Relaxed structures from a DFT study of Ba on Ti's site in TiO2 (I41/amd)

They can include metastable forms and reference structures, such as a clean host or a free molecule. Learned potentials proposed many of the starting structures, and made any amorphous part.

A periodic cell (BaO96Ti47, charge -2), relaxed in r2SCAN:
144
Lattice="0 -7.5551 9.58 0 7.5551 9.58 -11.3326 -7.5551 0" pbc="T T T"
O -3.774 -2.836 0.829
Ti -7.283 -4.799 1.045
Ti -11.3 -8.415 1.141
O -1.867 -0.932 1.599
O -5.635 -4.676 1.807
O -8.677 -5.143 2.092
O -11.301 -8.448 3.188
O -3.68 -4.768 3.22
O -3.765 -0.891 3.185
Ti -9.429 -8.505 3.618
O -11.203 -4.793 3.635
Ti -5.647 -0.959 3.601
Ti -1.85 -0.911 3.577
Ti -5.585 -4.722 3.818
Ti -9.167 -4.794 3.924
O -7.35 -4.581 4.006
O -1.888 -2.817 3.959
O -1.905 0.939 4.035
O -5.588 -6.636 4.093
O -5.466 -2.802 4.083
O -9.357 -6.671 4.166
O -1.939 -4.713 5.592
O -5.728 -0.935 5.601
O -1.912 -0.931 5.56
O -9.42 -8.548 5.652
O -1.939 2.826 5.675
O -9.397 -4.746 5.827
O -5.457 -4.731 5.772
Ti -1.963 -2.81 5.922
Ti -9.482 -10.426 5.994
Ti -5.663 -2.808 6.042
Ti -1.925 0.948 6.007
Ti -9.436 -6.692 6.115
Ti -5.638 -6.639 6.07
Ti -9.469 -2.833 6.061
O -0.045 -2.754 6.28
O -7.546 -2.844 6.437
O -3.806 -2.743 6.42
O -3.793 0.902 6.412
O -0.007 0.942 6.407
O -0.022 4.735 6.409
O -7.52 -6.653 6.465
O -3.772 -6.697 6.453
O -1.958 -2.693 7.877
O -5.681 0.93 7.949
O -9.49 -10.39 7.985
O -1.905 -6.637 7.984
O -9.412 -6.521 8.047
O -9.45 -2.855 8.01
O -5.66 -2.804 8.042
O -1.922 0.966 8.01
O -1.926 4.726 8.003
O -5.644 -6.606 8.06
Ti -0.126 -2.688 8.244
Ti -7.585 0.86 8.319
Ti -7.614 -10.385 8.364
Ti -7.545 -6.61 8.439
Ti -0.046 -6.463 8.36
O -0.072 -4.625 8.398
Ti -7.571 -2.867 8.404
Ti -3.794 -2.821 8.439
Ti -3.808 0.959 8.411
Ti -0.025 1.025 8.365
Ti -0.04 4.787 8.387
Ti -3.761 -6.578 8.451
O -11.162 -8.353 8.656
O -11.321 -0.952 8.734
O -7.577 -8.517 8.806
O -3.793 -8.497 8.83
O -7.505 -4.734 8.837
O -3.712 -4.692 8.826
O -7.633 -0.989 8.767
O -3.821 2.84 8.824
O -0.004 2.892 8.797
O -3.794 -0.919 8.857
O -0.585 -2.46 10.09
O -0.004 -6.645 10.238
O -7.252 0.862 10.249
O -7.591 -10.447 10.357
O -7.567 -6.645 10.433
O -3.763 -6.594 10.418
O -11.327 -6.539 10.354
O -11.305 -2.792 10.385
O -7.542 -2.835 10.403
O -3.683 -2.81 10.423
O -3.889 0.979 10.403
Ti -0.055 -0.832 10.723
Ba -10.716 -11.884 10.805
Ti -7.568 -8.546 10.796
Ti -3.759 -8.49 10.799
Ti -7.489 -4.732 10.83
Ti -11.287 -4.647 10.767
Ti -7.52 -0.956 10.793
Ti -3.773 -0.918 10.83
Ti -3.711 2.84 10.846
Ti -3.64 -4.7 10.899
O -9.486 -8.654 11.16
O -5.674 -8.542 11.195
O -9.419 -4.707 11.183
O -5.639 -4.709 11.213
O -9.404 -0.857 11.198
O -1.861 2.836 11.173
O -1.869 -4.754 11.347
O -5.643 -1.013 11.252
O -1.936 -0.667 11.266
O -0.002 -1.007 12.735
O -7.566 -8.565 12.765
O -11.303 -4.699 12.764
O -7.552 -4.748 12.787
O -3.776 -0.998 12.837
O -7.54 -0.918 12.778
O -3.786 -4.697 12.852
Ti -9.466 -8.561 13.179
Ti -9.416 -4.748 13.164
Ti -5.594 -4.727 13.187
Ti -1.657 -4.743 13.22
Ti -5.655 -0.962 13.236
Ti -1.881 -0.956 13.203
Ti -1.84 2.824 13.201
O -9.449 -10.425 13.633
O -9.455 -6.65 13.552
O -5.668 -6.628 13.576
O -9.418 -2.833 13.583
O -5.711 -2.84 13.626
O -1.849 -2.834 13.614
O -1.828 0.936 13.612
O -9.485 -4.748 15.15
O -9.443 -8.518 15.167
O -5.658 -4.738 15.191
O -5.696 -0.975 15.226
O -1.925 -0.956 15.186
Ti -9.49 -6.633 15.555
Ti -5.68 -6.615 15.566
Ti -5.688 -2.858 15.604
Ti -1.926 -2.86 15.581
Ti -1.908 0.917 15.571
O -7.575 -6.627 15.938
O -0.025 0.895 15.914
O -7.583 -2.889 15.986
O -3.807 -2.828 16.006
O -9.457 -6.603 17.534
O -5.699 -2.842 17.592
Ti -3.804 -2.826 17.995
O -7.602 -4.761 18.317

A periodic cell (BaO48Ti23, charge -2), relaxed in r2SCAN:
72
Lattice="0 0 9.58 -7.5551 7.5551 0 -9.4438 -1.8888 4.79" pbc="T T T"
Ti -7.518 6.602 1.088
Ti -3.758 2.861 1.291
O -9.406 6.606 1.549
O -5.661 2.89 1.629
O -7.506 6.84 3.09
O -7.593 2.817 3.196
O -11.305 6.606 3.187
O -3.854 2.878 3.299
Ti -9.496 2.922 3.366
Ti -9.38 6.656 3.513
Ti -5.641 -0.95 3.583
Ti -5.658 2.83 3.61
O -9.187 4.861 3.805
O -5.698 0.926 4.027
O -1.95 0.984 4.01
O -13.219 4.726 4.006
O -5.794 4.739 3.974
O -10.027 3.201 5.192
O -9.388 -1.123 5.292
O -9.445 6.637 5.51
O -5.725 -0.932 5.577
O -5.545 2.833 5.562
O -13.168 2.857 5.587
Ba -9.215 1.145 5.919
Ti -9.487 4.784 5.877
Ti -5.511 0.921 6.013
Ti -1.857 0.952 5.963
Ti -13.206 4.727 5.991
Ti -5.706 4.684 5.959
O -7.595 4.559 6.319
O -15.084 4.678 6.369
O -11.364 4.984 6.424
O -3.713 0.95 6.456
O -11.465 0.907 6.618
O -7.12 1.175 6.759
O -1.825 0.866 7.918
O -9.459 4.538 7.882
O -5.668 4.662 7.937
O -13.222 4.698 7.979
O -5.465 0.794 8.251
Ti -7.584 4.699 8.333
O -9.367 0.92 8.44
Ti -15.113 4.716 8.36
Ti -11.311 4.76 8.364
Ti -11.23 0.952 8.469
Ti -3.708 0.972 8.472
Ti -7.454 0.93 8.593
O -7.576 6.489 8.597
O -7.434 -0.975 8.826
O -11.38 2.863 8.763
O -3.654 2.869 8.829
O -11.134 6.599 8.826
O -7.44 2.805 8.871
O -7.532 4.724 10.33
O -3.742 0.963 10.444
O -15.114 4.68 10.367
O -11.39 4.749 10.353
O -7.449 0.927 10.538
O -11.378 0.963 10.461
Ti -11.418 2.865 10.709
Ti -7.5 -1.008 10.783
Ti -7.521 2.854 10.795
Ti -11.292 6.614 10.776
O -9.404 -1.002 11.026
O -9.46 2.962 11.027
O -13.269 2.859 11.142
O -5.615 -0.964 11.179
O -11.401 2.962 12.633
O -7.511 -1.021 12.726
Ti -9.434 -0.877 13.014
O -9.486 0.983 13.025
Ti -13.235 2.83 13.159

A periodic cell (BaO48Ti23), relaxed in r2SCAN:
72
Lattice="0 0 9.58 -7.5551 7.5551 0 -9.4438 -1.8888 4.79" pbc="T T T"
Ti -7.486 6.34 1.11
Ti -3.814 2.928 1.205
O -9.309 6.767 1.532
O -5.697 2.839 1.598
O -7.583 2.956 3.145
O -11.275 6.667 3.11
O -3.861 2.767 3.219
O -7.532 5.866 3.158
O -7.505 7.346 3.151
Ti -5.625 -0.901 3.531
Ti -9.44 2.725 3.631
Ti -5.675 2.833 3.585
Ti -9.451 6.611 3.601
O -2.053 1.029 3.926
O -9.637 4.715 3.941
O -13.125 4.773 3.937
O -5.761 0.954 3.971
O -5.458 4.721 3.988
O -5.609 -0.923 5.51
O -9.373 2.8 5.474
O -13.418 2.915 5.517
O -9.405 6.627 5.485
O -5.723 2.849 5.579
Ti -2.004 0.993 5.821
Ti -9.474 4.612 5.849
Ba -9.768 -0.08 5.89
Ti -5.627 4.736 5.925
Ti -13.195 4.766 5.917
Ti -5.721 0.959 5.995
O -3.794 0.942 6.332
O -11.328 4.697 6.35
O -7.556 4.757 6.307
O -15.131 4.881 6.331
O -7.507 0.803 6.442
O -11.526 1.378 6.531
O -1.853 0.946 7.84
O -13.204 4.749 7.904
O -9.439 4.81 7.92
O -5.686 4.81 7.925
O -5.613 1.093 7.969
O -9.493 0.887 8.24
Ti -7.56 4.649 8.231
Ti -7.647 0.974 8.297
Ti -3.78 1.042 8.316
Ti -15.027 4.728 8.338
Ti -11.394 1.106 8.421
Ti -11.287 4.809 8.35
O -7.277 -0.894 8.716
O -7.576 2.862 8.677
O -11.343 6.689 8.745
O -11.394 2.949 8.818
O -3.74 2.907 8.758
O -7.521 6.84 8.914
O -7.516 4.639 10.246
O -3.576 1.05 10.322
O -15.119 4.752 10.271
O -11.222 4.825 10.349
O -11.412 1.023 10.402
O -7.519 0.965 10.353
Ti -7.341 -0.915 10.611
Ti -11.204 6.704 10.706
O -9.405 -0.937 10.837
Ti -7.575 2.76 10.786
Ti -11.29 2.912 10.795
O -5.542 -0.842 11.094
O -9.44 2.871 11.1
O -13.223 2.949 11.162
O -7.477 -1.043 12.594
Ti -9.402 -0.928 12.62
O -11.335 2.803 12.747
O -9.341 0.838 13.144
Ti -13.222 2.884 13.129

A periodic cell (BaO48Ti23), relaxed in HSE06:
72
Lattice="0 0 9.58 -7.5551 7.5551 0 -9.4438 -1.8888 4.79" pbc="T T T"
Ti -7.553 6.68 1.092
Ti -3.664 2.902 1.267
O -9.443 6.637 1.533
O -5.695 2.887 1.584
O -11.333 6.562 3.119
O -7.543 6.734 3.116
O -7.622 2.864 3.188
O -3.808 2.903 3.191
Ti -5.684 2.869 3.447
Ti -5.66 -1.031 3.497
Ti -9.624 2.927 3.459
Ti -9.413 6.642 3.502
O -9.5 1.008 3.633
O -5.559 0.932 3.832
O -9.356 4.84 3.854
O -1.964 0.99 3.98
O -13.281 4.693 3.964
O -5.73 4.713 3.99
O -9.848 3.083 5.337
O -9.395 -0.997 5.406
O -5.74 -0.913 5.438
O -5.818 2.718 5.506
O -9.473 6.656 5.487
O -13.229 2.867 5.561
Ti -5.281 0.916 5.68
Ti -1.799 0.963 5.905
Ba -8.527 1.233 5.947
Ti -9.524 4.785 5.891
Ti -5.75 4.611 5.965
Ti -13.254 4.724 5.953
O -3.715 0.958 6.447
O -7.642 4.564 6.363
O -15.119 4.755 6.389
O -11.413 4.916 6.383
O -11.333 0.974 6.469
O -6.378 0.713 7.291
O -1.876 0.903 7.949
O -5.727 4.627 7.93
O -13.266 4.701 7.941
O -9.508 4.702 7.902
O -9.378 0.875 8.309
Ti -11.235 0.958 8.299
Ti -11.368 4.748 8.339
O -5.648 1.106 8.447
Ti -15.138 4.707 8.361
Ti -7.64 4.735 8.361
Ti -3.621 0.974 8.531
O -11.357 2.853 8.745
O -7.588 6.535 8.704
O -3.664 2.871 8.811
O -11.337 6.637 8.782
O -7.511 -1.01 8.943
Ti -7.645 0.926 8.897
O -7.645 2.813 8.882
O -11.417 4.737 10.304
O -11.345 0.957 10.39
O -3.743 0.971 10.393
O -15.181 4.606 10.411
O -7.555 4.756 10.355
O -7.599 0.927 10.659
Ti -11.421 2.8 10.68
Ti -11.324 6.559 10.752
Ti -7.565 -1.148 10.852
Ti -7.62 2.974 10.852
O -9.454 -1.015 11.123
O -5.677 -1.004 11.147
O -13.317 2.726 11.133
O -9.524 2.957 11.093
O -11.443 2.962 12.639
O -7.561 -0.981 12.77
Ti -9.476 -0.801 13.145
Ti -13.302 2.796 13.128

A periodic cell (BaO48Ti23, charge -2), relaxed in HSE06:
72
Lattice="0 0 9.58 -7.5551 7.5551 0 -9.4438 -1.8888 4.79" pbc="T T T"
Ti -7.521 6.666 1.064
Ti -3.729 2.866 1.332
O -9.423 6.619 1.54
O -5.692 2.845 1.636
O -7.5 6.816 3.103
O -7.629 2.815 3.153
O -11.312 6.6 3.151
O -3.887 2.838 3.286
Ti -9.527 3.01 3.353
Ti -9.378 6.66 3.477
Ti -5.64 -0.98 3.59
Ti -5.682 2.771 3.588
O -9.199 4.891 3.778
O -5.717 0.893 4.04
O -1.953 0.965 4.03
O -13.287 4.672 3.996
O -5.774 4.683 4.022
O -10.041 3.28 5.182
O -9.451 -1.031 5.358
O -5.503 -1.005 5.495
O -9.485 6.641 5.505
O -5.822 2.734 5.602
O -13.215 2.843 5.599
Ti -9.531 4.832 5.917
Ti -5.561 0.863 6.048
Ti -1.894 0.943 5.991
Ba -9.055 1.348 5.983
Ti -5.766 4.632 5.985
Ti -13.236 4.704 5.988
O -7.657 4.564 6.367
O -15.099 4.733 6.378
O -3.753 0.904 6.474
O -11.395 4.909 6.484
O -11.424 0.932 6.616
O -7.117 0.372 6.785
O -1.861 0.882 7.942
O -9.488 4.65 7.927
O -5.703 4.612 7.949
O -13.263 4.638 7.977
O -5.494 1.168 8.21
O -9.356 0.855 8.414
Ti -15.131 4.677 8.396
Ti -11.355 4.739 8.387
Ti -7.61 4.705 8.389
Ti -11.151 0.906 8.458
Ti -3.728 0.997 8.5
Ti -7.381 0.849 8.619
O -7.554 6.496 8.688
O -11.36 2.839 8.777
O -7.568 2.752 8.825
O -11.324 6.624 8.827
O -7.382 -1.043 8.944
O -3.576 2.882 8.872
O -7.535 4.7 10.337
O -3.767 0.963 10.44
O -15.197 4.624 10.412
O -11.416 4.734 10.35
O -11.385 0.943 10.451
O -7.46 0.889 10.516
Ti -11.46 2.822 10.702
Ti -7.552 2.838 10.773
Ti -11.347 6.598 10.779
Ti -7.569 -1.061 10.855
O -9.497 2.937 11.042
O -9.445 -0.993 11.101
O -13.322 2.746 11.141
O -5.653 -1.013 11.205
O -11.427 2.991 12.607
O -7.543 -0.985 12.776
Ti -9.474 -0.761 13.097
O -9.526 1.03 13.139
Ti -13.26 2.799 13.158

A periodic cell (BaO48Ti23, charge -1, net moment 1 μB), relaxed in HSE06:
72
Lattice="0 0 9.58 -7.5551 7.5551 0 -9.4438 -1.8888 4.79" pbc="T T T"
Ti -7.556 6.638 1.08
Ti -3.676 2.898 1.307
O -5.689 2.869 1.597
O -9.447 6.581 1.55
O -11.349 6.587 3.133
O -7.548 6.756 3.106
O -7.635 2.871 3.174
O -3.847 2.864 3.227
Ti -9.586 2.945 3.423
Ti -5.673 -1.015 3.521
Ti -5.684 2.848 3.492
Ti -9.418 6.647 3.494
O -9.332 4.859 3.839
O -5.707 0.918 3.9
O -1.981 0.973 4.013
O -13.295 4.676 3.967
O -5.747 4.726 3.971
O -9.894 3.131 5.286
O -9.484 -1.059 5.356
O -5.624 -0.969 5.447
O -5.733 2.78 5.491
O -9.53 6.644 5.508
O -13.238 2.858 5.58
Ti -5.412 0.905 5.794
Ti -9.527 4.786 5.9
Ti -1.867 0.937 5.953
Ba -8.811 1.182 5.985
Ti -5.739 4.623 5.954
Ti -13.247 4.719 5.966
O -7.637 4.586 6.348
O -15.121 4.768 6.375
O -11.407 4.879 6.418
O -11.359 0.992 6.54
O -3.803 0.964 6.543
O -6.67 0.797 7.054
O -1.871 0.867 7.937
O -9.502 4.645 7.899
O -5.715 4.584 7.925
O -13.266 4.708 7.948
Ti -7.624 4.705 8.347
Ti -11.2 0.936 8.383
O -9.391 0.874 8.394
Ti -15.146 4.71 8.355
Ti -11.36 4.737 8.354
Ti -3.635 0.977 8.577
O -7.573 6.487 8.682
Ti -7.514 0.918 8.814
O -5.55 1.015 8.806
O -11.378 2.846 8.775
O -3.609 2.871 8.842
O -11.268 6.603 8.815
O -7.526 -1.015 8.915
O -7.631 2.799 8.877
O -11.426 4.724 10.335
O -11.393 0.94 10.425
O -15.175 4.626 10.393
O -7.545 4.727 10.351
O -3.683 0.961 10.45
O -7.555 0.914 10.62
Ti -11.431 2.801 10.703
Ti -7.573 -1.116 10.828
Ti -7.59 2.922 10.833
Ti -11.341 6.54 10.77
O -9.478 -1.019 11.092
O -13.31 2.772 11.148
O -9.518 2.943 11.077
O -5.678 -1.011 11.151
O -11.434 2.961 12.643
O -7.571 -1.021 12.754
Ti -9.481 -0.81 13.093
Ti -13.292 2.794 13.14
O -9.508 0.993 13.158

A periodic cell (BaO48Ti23), relaxed in DD-RSH-CAM:
72
Lattice="0 0 9.58 -7.5551 7.5551 0 -9.4438 -1.8888 4.79" pbc="T T T"
Ti -7.557 6.648 1.091
Ti -3.685 2.896 1.265
O -9.447 6.624 1.545
O -5.699 2.889 1.606
O -11.341 6.601 3.105
O -7.545 6.708 3.102
O -7.62 2.885 3.176
O -3.833 2.882 3.19
Ti -5.66 -1.025 3.504
Ti -9.598 2.909 3.467
Ti -5.692 2.882 3.472
Ti -9.419 6.638 3.499
O -9.48 0.991 3.632
O -5.603 0.937 3.867
O -9.405 4.851 3.856
O -1.944 0.991 3.993
O -13.262 4.697 3.973
O -5.715 4.723 3.994
O -9.755 3.087 5.331
O -9.427 -1.048 5.37
O -5.696 -0.917 5.441
O -5.774 2.747 5.504
O -9.471 6.658 5.482
O -13.237 2.865 5.552
Ti -5.302 0.925 5.696
Ti -1.805 0.964 5.9
Ti -9.515 4.793 5.893
Ba -8.607 1.151 5.976
Ti -5.73 4.639 5.968
Ti -13.246 4.72 5.954
O -3.726 0.955 6.438
O -7.621 4.617 6.366
O -15.114 4.762 6.39
O -11.401 4.871 6.385
O -11.371 0.989 6.503
O -6.409 0.753 7.274
O -1.88 0.921 7.933
O -5.714 4.633 7.918
O -13.26 4.72 7.927
O -9.503 4.688 7.886
O -9.405 0.902 8.346
Ti -11.27 0.965 8.33
Ti -11.36 4.745 8.339
Ti -7.628 4.729 8.343
O -5.66 1.074 8.43
Ti -15.136 4.714 8.35
Ti -3.623 0.974 8.514
O -7.59 6.509 8.7
O -11.374 2.861 8.767
O -3.684 2.865 8.821
O -11.318 6.636 8.786
O -7.533 -1 8.934
Ti -7.664 0.934 8.886
O -7.632 2.812 8.893
O -11.401 4.744 10.299
O -7.557 4.745 10.342
O -11.363 0.963 10.386
O -3.739 0.968 10.37
O -15.161 4.625 10.386
O -7.597 0.927 10.636
Ti -11.406 2.814 10.699
Ti -11.325 6.567 10.749
Ti -7.557 -1.134 10.842
Ti -7.608 2.97 10.849
O -9.455 -1.017 11.126
O -9.516 2.95 11.109
O -5.676 -1.012 11.157
O -13.3 2.766 11.154
O -11.427 2.922 12.652
O -7.557 -0.999 12.753
Ti -9.477 -0.819 13.119
Ti -13.287 2.799 13.131

A periodic cell (BaO48Ti23, charge -1, net moment 1 μB), relaxed in DD-RSH-CAM:
72
Lattice="0 0 9.58 -7.5551 7.5551 0 -9.4438 -1.8888 4.79" pbc="T T T"
Ti -7.562 6.606 1.08
Ti -3.709 2.893 1.303
O -5.695 2.866 1.608
O -9.451 6.582 1.565
O -11.352 6.61 3.123
O -7.549 6.736 3.095
O -7.63 2.883 3.16
O -3.865 2.858 3.226
Ti -9.56 2.917 3.434
Ti -5.67 -1.007 3.527
Ti -5.692 2.859 3.514
Ti -9.419 6.645 3.499
O -9.368 4.868 3.846
O -5.727 0.92 3.919
O -1.973 0.977 4.029
O -13.278 4.682 3.977
O -5.742 4.737 3.977
O -9.499 -1.104 5.321
O -9.805 3.12 5.284
O -5.621 -0.968 5.451
O -5.692 2.805 5.482
O -9.523 6.651 5.51
O -13.242 2.857 5.57
Ti -5.436 0.915 5.801
Ti -9.514 4.791 5.9
Ti -1.871 0.943 5.955
Ba -8.889 1.099 5.997
Ti -5.723 4.65 5.958
Ti -13.242 4.719 5.964
O -7.617 4.621 6.357
O -15.12 4.758 6.38
O -11.396 4.844 6.414
O -11.401 0.993 6.579
O -3.817 0.952 6.56
O -6.714 0.85 7.025
O -1.866 0.887 7.926
O -9.497 4.643 7.885
O -5.701 4.596 7.916
O -13.26 4.722 7.935
Ti -15.145 4.714 8.35
Ti -7.611 4.696 8.333
Ti -11.235 0.945 8.417
O -9.415 0.891 8.418
Ti -11.351 4.735 8.352
Ti -3.624 0.977 8.565
O -7.57 6.466 8.68
Ti -7.543 0.922 8.776
O -5.553 0.985 8.812
O -11.388 2.854 8.796
O -11.252 6.604 8.821
O -7.537 -1.005 8.905
O -7.619 2.799 8.883
O -3.628 2.865 8.853
O -11.415 4.726 10.327
O -7.55 4.718 10.339
O -11.417 0.945 10.427
O -3.685 0.957 10.433
O -15.155 4.641 10.371
O -7.551 0.911 10.587
Ti -11.419 2.819 10.722
Ti -7.563 -1.097 10.816
Ti -7.585 2.915 10.823
Ti -11.336 6.548 10.766
O -9.475 -1.022 11.095
O -9.515 2.935 11.092
O -5.674 -1.009 11.162
O -13.297 2.803 11.167
O -7.566 -1.023 12.733
O -11.416 2.932 12.657
Ti -9.469 -0.829 13.073
Ti -13.275 2.799 13.145
O -9.49 0.978 13.155

A periodic cell (BaO48Ti23, charge -2), relaxed in HSE06:
72
Lattice="0 0 9.58 -7.5551 7.5551 0 -9.4438 -1.8888 4.79" pbc="T T T"
Ti -7.526 6.653 1.077
Ti -3.734 2.858 1.321
O -9.429 6.609 1.541
O -5.684 2.847 1.635
O -7.634 2.815 3.149
O -7.509 6.824 3.1
O -11.319 6.601 3.154
O -3.898 2.842 3.304
Ti -9.518 3.016 3.356
Ti -9.389 6.66 3.482
Ti -5.648 -0.983 3.586
Ti -5.675 2.784 3.598
O -9.199 4.888 3.765
O -5.733 0.895 4.044
O -1.962 0.965 4.038
O -13.287 4.677 3.997
O -5.784 4.696 4.02
O -10.015 3.273 5.191
O -9.468 -1.055 5.353
O -5.504 -1.006 5.498
O -9.483 6.634 5.505
O -5.805 2.744 5.599
O -13.218 2.842 5.594
Ti -9.524 4.827 5.937
Ti -5.56 0.865 6.028
Ti -1.896 0.937 5.989
Ba -9.09 1.298 5.973
Ti -5.748 4.642 5.985
Ti -13.234 4.705 5.987
O -7.643 4.581 6.372
O -15.099 4.734 6.381
O -3.757 0.911 6.473
O -11.394 4.901 6.477
O -11.442 0.921 6.625
O -7.114 0.394 6.782
O -1.863 0.864 7.936
O -9.491 4.639 7.923
O -13.263 4.643 7.977
O -5.692 4.6 7.952
O -5.496 1.173 8.228
O -9.372 0.858 8.427
Ti -15.136 4.69 8.392
Ti -11.366 4.738 8.387
Ti -7.603 4.714 8.374
Ti -11.16 0.911 8.473
Ti -3.726 0.995 8.496
Ti -7.368 0.872 8.621
O -7.546 6.489 8.671
O -11.366 2.841 8.782
O -7.569 2.752 8.826
O -11.325 6.62 8.824
O -7.39 -1.036 8.936
O -3.56 2.878 8.875
O -7.535 4.703 10.338
O -3.77 0.957 10.437
O -15.184 4.63 10.41
O -11.415 4.733 10.351
O -11.381 0.943 10.457
O -7.458 0.894 10.515
Ti -11.445 2.828 10.711
Ti -7.559 -1.052 10.843
Ti -7.545 2.845 10.778
Ti -11.342 6.598 10.778
O -9.494 2.939 11.041
O -9.442 -0.992 11.098
O -13.314 2.755 11.144
O -5.652 -1.008 11.202
O -11.423 2.993 12.614
O -7.545 -0.99 12.772
Ti -9.473 -0.77 13.086
O -9.527 1.017 13.125
Ti -13.255 2.801 13.161

A periodic cell (BaO48Ti23, charge -2), relaxed in DD-RSH-CAM:
72
Lattice="0 0 9.58 -7.5551 7.5551 0 -9.4438 -1.8888 4.79" pbc="T T T"
Ti -7.53 6.618 1.063
Ti -3.77 2.857 1.334
O -5.702 2.844 1.649
O -9.43 6.62 1.554
O -7.63 2.844 3.145
O -11.327 6.64 3.143
O -7.512 6.77 3.092
O -3.928 2.835 3.293
Ti -9.509 2.992 3.373
Ti -9.392 6.664 3.479
Ti -5.647 -0.968 3.591
Ti -5.696 2.794 3.614
O -9.287 4.895 3.766
O -1.934 0.973 4.048
O -13.262 4.684 4.009
O -5.767 4.703 4.032
O -5.74 0.901 4.064
O -9.888 3.244 5.207
O -9.459 -1.108 5.302
O -5.542 -0.996 5.508
O -9.487 6.638 5.501
O -13.228 2.843 5.59
O -5.762 2.769 5.599
Ti -9.509 4.828 5.934
Ti -5.558 0.883 6.036
Ti -1.901 0.933 5.988
Ba -9.201 1.192 5.979
Ti -13.234 4.708 5.987
Ti -5.733 4.659 5.986
O -7.62 4.626 6.373
O -15.1 4.722 6.386
O -3.75 0.907 6.475
O -11.385 4.859 6.468
O -11.495 0.929 6.672
O -7.143 0.518 6.767
O -1.856 0.89 7.925
O -9.484 4.636 7.907
O -5.684 4.615 7.941
O -13.255 4.672 7.965
O -5.488 1.09 8.219
O -9.383 0.895 8.445
Ti -15.131 4.692 8.381
Ti -11.349 4.738 8.383
Ti -7.592 4.691 8.36
Ti -11.172 0.925 8.503
Ti -3.72 0.991 8.498
Ti -7.391 0.878 8.604
O -7.551 6.457 8.681
O -7.54 2.757 8.832
O -11.377 2.852 8.811
O -11.292 6.613 8.835
O -7.427 -1.021 8.909
O -3.612 2.874 8.883
O -11.4 4.738 10.349
O -7.542 4.686 10.325
O -3.765 0.957 10.423
O -15.15 4.647 10.382
O -11.403 0.95 10.454
O -7.46 0.894 10.5
Ti -11.437 2.842 10.732
Ti -7.546 -1.044 10.823
Ti -7.549 2.84 10.777
Ti -11.342 6.6 10.779
O -9.437 -1.015 11.097
O -9.493 2.93 11.057
O -5.648 -1.003 11.205
O -13.296 2.792 11.172
O -11.407 2.956 12.643
O -7.534 -0.998 12.743
Ti -9.46 -0.786 13.051
O -9.495 1.001 13.106
Ti -13.251 2.805 13.173
